Relaxed structures: Cd2SnS3

In Cd2SnS3, every Cd atom was replaced by Cu or Ge. Each began in the structure of Cd2SnS3, and the atoms and the lattice relaxed within its symmetry.

Cd2SnS3 (P-3m1), relaxed in PBEsol (VASP):
{"group": "P-3m1", "cell": {"a": 3.915, "c": 9.514}, "sites": [["Cd", "2d", "1/3", "2/3", 0.6598], ["S", "1b", 0, 0, 0.5], ["S", "2d", "1/3", "2/3", 0.1809], ["Sn", "1a", 0, 0, 0]]}

Cd2SnS3 (P-3m1), relaxed in BEEF-vdW (VASP):
{"group": "P-3m1", "cell": {"a": 4.013, "c": 9.782}, "sites": [["Cd", "2d", "1/3", "2/3", 0.6601], ["S", "1b", 0, 0, 0.5], ["S", "2d", "1/3", "2/3", 0.1807], ["Sn", "1a", 0, 0, 0]]}

Cd2SnS3 (P-3m1), relaxed in LDA (GPAW):
{"group": "P-3m1", "cell": {"a": 3.866, "c": 9.391}, "sites": [["Cd", "2d", "1/3", "2/3", 0.6594], ["S", "1b", 0, 0, 0.5], ["S", "2d", "1/3", "2/3", 0.182], ["Sn", "1a", 0, 0, 0]]}

Cd2SnS3 (P-3m1), relaxed in r2SCANh (VASP):
{"group": "P-3m1", "cell": {"a": 3.941, "c": 9.65}, "sites": [["Cd", "2d", "1/3", "2/3", 0.6596], ["S", "1b", 0, 0, 0.5], ["S", "2d", "1/3", "2/3", 0.1809], ["Sn", "1a", 0, 0, 0]]}

Cu2SnS3 (P-3m1), unstable to distortion according to a learned potential, relaxed in LDA (GPAW):
{"group": "P-3m1", "cell": {"a": 3.579, "c": 8.592}, "sites": [["Cu", "2d", "1/3", "2/3", 0.6434], ["S", "1b", 0, 0, 0.5], ["S", "2d", "1/3", "2/3", 0.1951], ["Sn", "1a", 0, 0, 0]]}

Ge2SnS3 (P-3m1), unstable to distortion according to a learned potential, relaxed in BEEF-vdW (VASP):
{"group": "P-3m1", "cell": {"a": 3.978, "c": 9.792}, "sites": [["Ge", "2d", "1/3", "2/3", 0.6583], ["S", "1b", 0, 0, 0.5], ["S", "2d", "1/3", "2/3", 0.1826], ["Sn", "1a", 0, 0, 0]]}

Ge2SnS3 (P-3m1), unstable to distortion according to a learned potential, relaxed in LDA (GPAW):
{"group": "P-3m1", "cell": {"a": 3.821, "c": 9.45}, "sites": [["Ge", "2d", "1/3", "2/3", 0.6572], ["S", "1b", 0, 0, 0.5], ["S", "2d", "1/3", "2/3", 0.1848], ["Sn", "1a", 0, 0, 0]]}

Ge2SnS3 (P-3m1), unstable to distortion according to a learned potential, relaxed in r2SCANh (VASP):
{"group": "P-3m1", "cell": {"a": 3.891, "c": 9.62}, "sites": [["Ge", "2d", "1/3", "2/3", 0.6575], ["S", "1b", 0, 0, 0.5], ["S", "2d", "1/3", "2/3", 0.1839], ["Sn", "1a", 0, 0, 0]]}

Cu2SnS3 (P-3m1), held on the lattice of Cd2SnS3, relaxed in PBEsol (VASP):
{"group": "P-3m1", "cell": {"a": 3.917, "c": 9.514}, "sites": [["Cu", "2d", "1/3", "2/3", 0.5502], ["S", "1b", 0, 0, 0.5], ["S", "2d", "1/3", "2/3", 0.1484], ["Sn", "1a", 0, 0, 0]]}

Cu2SnS3 (P-3m1), held on the lattice of Cd2SnS3, relaxed in LDA (GPAW):
{"group": "P-3m1", "cell": {"a": 3.866, "c": 9.391}, "sites": [["Cu", "2d", "1/3", "2/3", 0.5531], ["S", "1b", 0, 0, 0.5], ["S", "2d", "1/3", "2/3", 0.1512], ["Sn", "1a", 0, 0, 0]]}
